Relaxed structures: GaAs

Hydrostatic pressure was applied to GaAs. The atoms and the lattice relaxed at each pressure.

GaAs (F-43m), at 2 GPa, relaxed in PBE (GPAW):
{"group": "F-43m", "cell": {"a": 5.712}, "sites": [["As", "4c", 0.25, 0.25, 0.25], ["Ga", "4a", 0, 0, 0]]}

GaAs (F-43m), at 2 GPa, relaxed in r2SCAN+rVV10 (VASP):
{"group": "F-43m", "cell": {"a": 5.602}, "sites": [["As", "4c", 0.25, 0.25, 0.25], ["Ga", "4a", 0, 0, 0]]}

GaAs (F-43m), at 4 GPa, relaxed in PBE (GPAW):
{"group": "F-43m", "cell": {"a": 5.662}, "sites": [["As", "4c", 0.25, 0.25, 0.25], ["Ga", "4a", 0, 0, 0]]}

GaAs (F-43m), at 4 GPa, relaxed in r2SCAN+rVV10 (VASP):
{"group": "F-43m", "cell": {"a": 5.561}, "sites": [["As", "4c", 0.25, 0.25, 0.25], ["Ga", "4a", 0, 0, 0]]}

GaAs (F-43m), at 6 GPa, relaxed in PBEsol (VASP):
{"group": "F-43m", "cell": {"a": 5.525}, "sites": [["As", "4c", 0.25, 0.25, 0.25], ["Ga", "4a", 0, 0, 0]]}

GaAs (F-43m), at 6 GPa, relaxed in PBE (GPAW):
{"group": "F-43m", "cell": {"a": 5.618}, "sites": [["As", "4c", 0.25, 0.25, 0.25], ["Ga", "4a", 0, 0, 0]]}

GaAs (F-43m), at 6 GPa, relaxed in r2SCAN+rVV10 (VASP):
{"group": "F-43m", "cell": {"a": 5.523}, "sites": [["As", "4c", 0.25, 0.25, 0.25], ["Ga", "4a", 0, 0, 0]]}
